Computed properties of Ga3AlNSbAs2 (Pm)

Ga3AlNSbAs2 was derived from Ga3AlNAs3 (Pm; itself made from GaAs by substitution) by replacing 33.3% of the As by Sb in an ordered pattern.

How was it computed?
r2SCAN: meta-GGA DFT, gave the structure
PBEsol: plane-wave DFT, relaxed for itself
PET-MAD-S 1.6: machine-learned potential, relaxed for itself
HISS: hybrid DFT, relaxed for itself

Computing times, on virtual CPUs of a shared AMD EPYC server
Method | k-points | One run
r2SCAN | 6×10×6 | 2.5 min on 1 CPU
PBEsol | 6×10×6 | 2 min on 1 CPU
r2SCAN+D4 | 6×10×6 | 96 s on 1 CPU
HSE06 | 6×10×6 | 80 s on 8 CPUs
HISS | 6×10×6 | 88 s on 8 CPUs
PET-MAD-S 1.6 | n/a | under 1 s on 1 CPU
One run is the wall time to compute the 8-atom cell from scratch, at fixed geometry with those k-points, plus any analysis of its bands, orbitals and charges, which differs between methods.

HISS tends to make a metal's bands too wide and its moments too large, so a GGA is often nearer to measurement. HISS is a doubly range-separated hybrid on PBE, with exact exchange only at middle range. The density of states is a broadened average over interpolated bands, and can be 20% or more from the value at the Fermi level itself.

Where are the atoms?
The crystal is monoclinic (Pm). Its primitive cell in POSCAR format:
Ga3AlNSbAs2
1.0
0 6.3769 0.0053
3.8173 0 0
0 0.073 -6.7496
N Al Ga Sb As
1 1 3 1 2
Direct
0.6189 0 0.6607
0.5493 0.5 0.7772
0.9297 0 0.6582
0.0052 0.5 0.1842
0.5162 0 0.3736
0.1296 0.5 0.8259
0.6254 0.5 0.1641
0.1297 0 0.3561

What does the calculation predict?
Method | Formation energy (eV/atom) | Volume per atom (Å³) | Bulk modulus (GPa) | Density of states within 0.4 eV of E_F (states/eV per atom)
r2SCAN | −0.281 | 20.54 | n/a | 0.09
PBEsol | −0.190 | 20.38 | n/a | 0.13
PET-MAD-S 1.6 | −0.276 | 20.59 | 74 | n/a
HISS | n/a | 20.20 | n/a | 0.04

It has no band gap in r2SCAN. It has none in HSE06 or HISS either.

What is known of its stability?
At 0 K, r2SCAN finds no imaginary vibration at the zone centre. Its r2SCAN energy of mixing from Ga3AlNAs3 and Ga3AlNSb3 in the Pm structure is +25 meV/atom.